Relaxed structures: MnFe5Ni6

Biaxial strain was applied to MnFe5Ni6 in the (001) plane. Positive strain is tensile. The atoms and the rest of the lattice relaxed, so that the only stress is the imposed one.

MnFe5Ni6 (P4/mmm), -1% biaxial strain in the (001) plane, spin-polarized, relaxed in PBEsol (VASP):
{"group": "P4/mmm", "cell": {"a": 2.435, "c": 21.456}, "sites": [["Fe", "1b", 0, 0, 0.5], ["Fe", "2g", 0, 0, 0.1667], ["Fe", "2g", 0, 0, 0.3333], ["Mn", "1a", 0, 0, 0], ["Ni", "2h", 0.5, 0.5, 0.0823], ["Ni", "2h", 0.5, 0.5, 0.2497], ["Ni", "2h", 0.5, 0.5, 0.4166]]}

MnFe5Ni6 (P4/mmm), -2% biaxial strain in the (001) plane, spin-polarized, relaxed in PBEsol (VASP):
{"group": "P4/mmm", "cell": {"a": 2.41, "c": 21.653}, "sites": [["Fe", "1b", 0, 0, 0.5], ["Fe", "2g", 0, 0, 0.1666], ["Fe", "2g", 0, 0, 0.3332], ["Mn", "1a", 0, 0, 0], ["Ni", "2h", 0.5, 0.5, 0.082], ["Ni", "2h", 0.5, 0.5, 0.2497], ["Ni", "2h", 0.5, 0.5, 0.4166]]}

MnFe5Ni6 (P4/mmm), -3% biaxial strain in the (001) plane, spin-polarized, relaxed in PBEsol (VASP):
{"group": "P4/mmm", "cell": {"a": 2.385, "c": 21.859}, "sites": [["Fe", "1b", 0, 0, 0.5], ["Fe", "2g", 0, 0, 0.1665], ["Fe", "2g", 0, 0, 0.3332], ["Mn", "1a", 0, 0, 0], ["Ni", "2h", 0.5, 0.5, 0.082], ["Ni", "2h", 0.5, 0.5, 0.2497], ["Ni", "2h", 0.5, 0.5, 0.4166]]}

MnFe5Ni6 (P4/mmm), -3% biaxial strain in the (001) plane, other dimensions held, spin-polarized, relaxed in PBEsol (VASP):
{"group": "P4/mmm", "cell": {"a": 2.385, "c": 21.257}, "sites": [["Fe", "1b", 0, 0, 0.5], ["Fe", "2g", 0, 0, 0.1665], ["Fe", "2g", 0, 0, 0.3332], ["Mn", "1a", 0, 0, 0], ["Ni", "2h", 0.5, 0.5, 0.0822], ["Ni", "2h", 0.5, 0.5, 0.2496], ["Ni", "2h", 0.5, 0.5, 0.4166]]}
